Relaxed structures: FeSeS

Shear strain was applied to FeSeS between [010] and [001]. The strain is the decrease of the right angle between them, in hundredths of a radian. Indices refer to the conventional cell of the ordered crystal (Pmn21). Only the atoms relaxed in the strained cells.

FeSeS (Pmn21), relaxed in r2SCAN (VASP):
{"group": "Pmn2_1", "cell": {"a": 3.482, "b": 5.588, "c": 4.61}, "sites": [["Fe", "2a", 0, 0.2379, 0.001], ["S", "2a", 0, 0.8803, 0.2156], ["Se", "2a", 0, 0.6267, 0.8003]]}

FeSeS (Pmn21), relaxed in PBEsol (Quantum ESPRESSO):
{"group": "Pmn2_1", "cell": {"a": 3.444, "b": 5.519, "c": 4.549}, "sites": [["Fe", "2a", 0, 0.2368, 0.9993], ["S", "2a", 0, 0.884, 0.2224], ["Se", "2a", 0, 0.6235, 0.7951]]}

FeSeS (Pmn21), relaxed in SOGGA (VASP):
{"group": "Pmn2_1", "cell": {"a": 3.432, "b": 5.499, "c": 4.525}, "sites": [["Fe", "2a", 0, 0.2369, 0.9991], ["S", "2a", 0, 0.8838, 0.2221], ["Se", "2a", 0, 0.6236, 0.7956]]}

FeSeS (Pmn21), relaxed in revTPSS (VASP):
{"group": "Pmn2_1", "cell": {"a": 3.463, "b": 5.565, "c": 4.597}, "sites": [["Fe", "2a", 0, 0.2382, 0.0005], ["S", "2a", 0, 0.8823, 0.2191], ["Se", "2a", 0, 0.6243, 0.7973]]}

FeSeS (Pmn21), relaxed in vdW-DF-C09 (SIESTA):
{"group": "Pmn2_1", "cell": {"a": 3.456, "b": 5.595, "c": 4.643}, "sites": [["Fe", "2a", 0, 0.2335, 0.9966], ["S", "2a", 0, 0.8868, 0.2253], ["Se", "2a", 0, 0.6224, 0.7951]]}

FeSeS (Pmn21), +0.75% shear strain between [010] and [001], relaxed in r2SCAN (VASP):
{"group": "Pm", "cell": {"a": 4.61, "b": 3.482, "c": 5.588, "beta": 90.43}, "sites": [["Fe", "1a", 0.001, 0, 0.7621], ["Fe", "1b", 0.5009, 0.5, 0.2379], ["S", "1a", 0.2156, 0, 0.1198], ["S", "1b", 0.7156, 0.5, 0.8804], ["Se", "1a", 0.8004, 0, 0.3732], ["Se", "1b", 0.3003, 0.5, 0.6265]]}

FeSeS (Pmn21), +0.75% shear strain between [010] and [001], relaxed in PBEsol (Quantum ESPRESSO):
{"group": "Pm", "cell": {"a": 4.549, "b": 3.444, "c": 5.519, "beta": 90.43}, "sites": [["Fe", "1a", 0.9994, 0, 0.7632], ["Fe", "1b", 0.4993, 0.5, 0.2368], ["S", "1a", 0.2223, 0, 0.1162], ["S", "1b", 0.7225, 0.5, 0.8842], ["Se", "1a", 0.7953, 0, 0.3763], ["Se", "1b", 0.295, 0.5, 0.6233]]}

FeSeS (Pmn21), +0.75% shear strain between [010] and [001], relaxed in SOGGA (VASP):
{"group": "Pm", "cell": {"a": 4.526, "b": 3.432, "c": 5.499, "beta": 90.43}, "sites": [["Fe", "1a", 0.9992, 0, 0.7631], ["Fe", "1b", 0.4991, 0.5, 0.2369], ["S", "1a", 0.222, 0, 0.1164], ["S", "1b", 0.7223, 0.5, 0.884], ["Se", "1a", 0.7958, 0, 0.3761], ["Se", "1b", 0.2955, 0.5, 0.6234]]}

FeSeS (Pmn21), +0.75% shear strain between [010] and [001], relaxed in revTPSS (VASP):
{"group": "Pm", "cell": {"a": 4.597, "b": 3.463, "c": 5.565, "beta": 90.43}, "sites": [["Fe", "1a", 0.0006, 0, 0.7618], ["Fe", "1b", 0.5004, 0.5, 0.2382], ["S", "1a", 0.2191, 0, 0.1179], ["S", "1b", 0.7192, 0.5, 0.8825], ["Se", "1a", 0.7973, 0, 0.3755], ["Se", "1b", 0.2972, 0.5, 0.6242]]}

FeSeS (Pmn21), +0.75% shear strain between [010] and [001], relaxed in vdW-DF-C09 (SIESTA):
{"group": "Pm", "cell": {"a": 4.643, "b": 3.455, "c": 5.594, "beta": 90.43}, "sites": [["Fe", "1a", 0.9967, 0, 0.7668], ["Fe", "1b", 0.4964, 0.5, 0.2332], ["S", "1a", 0.2252, 0, 0.1134], ["S", "1b", 0.7253, 0.5, 0.8869], ["Se", "1a", 0.7952, 0, 0.3775], ["Se", "1b", 0.295, 0.5, 0.6223]]}

FeSeS (Pmn21), +1.5% shear strain between [010] and [001], relaxed in r2SCAN (VASP):
{"group": "Pm", "cell": {"a": 4.61, "b": 3.482, "c": 5.588, "beta": 90.86}, "sites": [["Fe", "1a", 0.0011, 0, 0.7621], ["Fe", "1b", 0.5008, 0.5, 0.238], ["S", "1a", 0.2155, 0, 0.12], ["S", "1b", 0.7156, 0.5, 0.8805], ["Se", "1a", 0.8005, 0, 0.373], ["Se", "1b", 0.3003, 0.5, 0.6264]]}

FeSeS (Pmn21), +1.5% shear strain between [010] and [001], relaxed in PBEsol (Quantum ESPRESSO):
{"group": "Pm", "cell": {"a": 4.549, "b": 3.444, "c": 5.519, "beta": 90.86}, "sites": [["Fe", "1a", 0.9994, 0, 0.7633], ["Fe", "1b", 0.4993, 0.5, 0.2368], ["S", "1a", 0.2222, 0, 0.1165], ["S", "1b", 0.7226, 0.5, 0.8843], ["Se", "1a", 0.7954, 0, 0.376], ["Se", "1b", 0.2949, 0.5, 0.6231]]}

FeSeS (Pmn21), +1.5% shear strain between [010] and [001], relaxed in SOGGA (VASP):
{"group": "Pm", "cell": {"a": 4.526, "b": 3.432, "c": 5.499, "beta": 90.86}, "sites": [["Fe", "1a", 0.9992, 0, 0.7631], ["Fe", "1b", 0.499, 0.5, 0.2369], ["S", "1a", 0.2219, 0, 0.1167], ["S", "1b", 0.7224, 0.5, 0.8842], ["Se", "1a", 0.7959, 0, 0.3758], ["Se", "1b", 0.2954, 0.5, 0.6232]]}

FeSeS (Pmn21), +1.5% shear strain between [010] and [001], relaxed in revTPSS (VASP):
{"group": "Pm", "cell": {"a": 4.597, "b": 3.463, "c": 5.565, "beta": 90.86}, "sites": [["Fe", "1a", 0.0006, 0, 0.7619], ["Fe", "1b", 0.5003, 0.5, 0.2382], ["S", "1a", 0.2191, 0, 0.118], ["S", "1b", 0.7193, 0.5, 0.8826], ["Se", "1a", 0.7974, 0, 0.3753], ["Se", "1b", 0.2971, 0.5, 0.624]]}

FeSeS (Pmn21), +1.5% shear strain between [010] and [001], relaxed in vdW-DF-C09 (SIESTA):
{"group": "Pm", "cell": {"a": 4.643, "b": 3.455, "c": 5.594, "beta": 90.86}, "sites": [["Fe", "1a", 0.9964, 0, 0.7669], ["Fe", "1b", 0.4967, 0.5, 0.2331], ["S", "1a", 0.2253, 0, 0.1136], ["S", "1b", 0.7253, 0.5, 0.887], ["Se", "1a", 0.7954, 0, 0.3771], ["Se", "1b", 0.2947, 0.5, 0.6223]]}

FeSeS (Pmn21), +2.25% shear strain between [010] and [001], relaxed in r2SCAN (VASP):
{"group": "Pm", "cell": {"a": 4.61, "b": 3.482, "c": 5.588, "beta": 91.29}, "sites": [["Fe", "1a", 0.0011, 0, 0.7621], ["Fe", "1b", 0.5008, 0.5, 0.238], ["S", "1a", 0.2155, 0, 0.1201], ["S", "1b", 0.7157, 0.5, 0.8806], ["Se", "1a", 0.8005, 0, 0.3729], ["Se", "1b", 0.3002, 0.5, 0.6263]]}

FeSeS (Pmn21), +2.25% shear strain between [010] and [001], relaxed in PBEsol (Quantum ESPRESSO):
{"group": "Pm", "cell": {"a": 4.549, "b": 3.444, "c": 5.52, "beta": 91.29}, "sites": [["Fe", "1a", 0.9994, 0, 0.7633], ["Fe", "1b", 0.4992, 0.5, 0.2368], ["S", "1a", 0.2221, 0, 0.1167], ["S", "1b", 0.7227, 0.5, 0.8845], ["Se", "1a", 0.7955, 0, 0.3758], ["Se", "1b", 0.2948, 0.5, 0.6229]]}

FeSeS (Pmn21), +2.25% shear strain between [010] and [001], relaxed in SOGGA (VASP):
{"group": "Pm", "cell": {"a": 4.526, "b": 3.432, "c": 5.499, "beta": 91.29}, "sites": [["Fe", "1a", 0.9992, 0, 0.7632], ["Fe", "1b", 0.499, 0.5, 0.237], ["S", "1a", 0.2218, 0, 0.1169], ["S", "1b", 0.7225, 0.5, 0.8844], ["Se", "1a", 0.7961, 0, 0.3755], ["Se", "1b", 0.2952, 0.5, 0.623]]}

FeSeS (Pmn21), +2.25% shear strain between [010] and [001], relaxed in revTPSS (VASP):
{"group": "Pm", "cell": {"a": 4.597, "b": 3.463, "c": 5.565, "beta": 91.29}, "sites": [["Fe", "1a", 0.0007, 0, 0.7619], ["Fe", "1b", 0.5002, 0.5, 0.2382], ["S", "1a", 0.219, 0, 0.1182], ["S", "1b", 0.7194, 0.5, 0.8828], ["Se", "1a", 0.7974, 0, 0.3751], ["Se", "1b", 0.2971, 0.5, 0.6238]]}

FeSeS (Pmn21), +2.25% shear strain between [010] and [001], relaxed in vdW-DF-C09 (SIESTA):
{"group": "Pm", "cell": {"a": 4.643, "b": 3.455, "c": 5.595, "beta": 91.29}, "sites": [["Fe", "1a", 0.9965, 0, 0.7667], ["Fe", "1b", 0.4968, 0.5, 0.2335], ["S", "1a", 0.2253, 0, 0.1138], ["S", "1b", 0.7254, 0.5, 0.887], ["Se", "1a", 0.7954, 0, 0.3768], ["Se", "1b", 0.2945, 0.5, 0.6223]]}
